Computed properties of Sr2Mg2Zn3AgSi4 (Cm)

Sr2Mg2Zn3AgSi4 was modelled from SrMgCu2Si2 (P-3m1) by replacing Cu by Ag, then replacing 75% of the Ag by Zn in an ordered pattern.

How was it computed?
Structure relaxed by PBEsol in our DFT code. Also run on that structure: the hybrid HSE06 (our DFT code). Relaxed separately: the machine-learned potential PET-MAD-S 1.6.

Computing times, on virtual CPUs of a shared AMD EPYC server
Method | k-points | One run
PBEsol (our DFT code) | 10×10×10 | 3.5 min on 2 CPUs
r2SCAN (VASP) | 10×10×10 | not given
HSE06 (our DFT code) | 10×10×10 | 3.7 min on 16 CPUs
HISS (our DFT code) | 10×10×10 | 3 min on 16 CPUs
PET-MAD-S 1.6 | n/a | under 1 s on 1 CPU
One run is the wall time to compute the 12-atom cell from scratch, at fixed geometry with those k-points, plus any analysis of its bands, orbitals and charges, which differs between methods.

HSE06 tends to make a metal's bands too wide and its moments too large, so a GGA is often nearer to measurement. The density of states is a broadened average over interpolated bands, and can be 20% or more from the value at the Fermi level itself.

Where are the atoms?
data_Sr2Mg2Zn3AgSi4
_symmetry_space_group_name_H-M 'Cm'
_symmetry_Int_Tables_number 8
_cell_length_a 16.869
_cell_length_b 4.2
_cell_length_c 7.369
_cell_angle_alpha 90
_cell_angle_beta 115.12
_cell_angle_gamma 90
loop_
_atom_site_label
_atom_site_fract_x
_atom_site_fract_y
_atom_site_fract_z
Mg1 0.256 0 0.2778
Mg2 0.7494 0 0.7278
Si1 0.3675 0 0.7026
Si2 0.8638 0 0.2037
Si3 0.6361 0 0.2976
Si4 0.1379 0 0.8019
Zn1 0.1444 0 0.4755
Zn2 0.6643 0 0.9938
Zn3 0.8567 0 0.524
Ag1 0.3252 0 0.996
Sr1 0.9988 0 0.0015
Sr2 0.4999 0 0.498

What is known of its stability?
At 0 K, PET-MAD-S 1.6 finds no imaginary vibration in a supercell of 24 atoms.

What does the calculation predict?
Formation energy (eV/atom): PBEsol gives −0.273, PET-MAD-S 1.6 gives −0.294
Volume per atom (Å³): PBEsol gives 19.69, PET-MAD-S 1.6 gives 20.35
Bulk modulus (GPa): PET-MAD-S 1.6 gives 59
Density of states within 0.4 eV of E_F (states/eV per atom): PBEsol gives 0.26, HSE06 gives 0.20

It has no band gap in PBEsol. It has none in HSE06 or HISS either.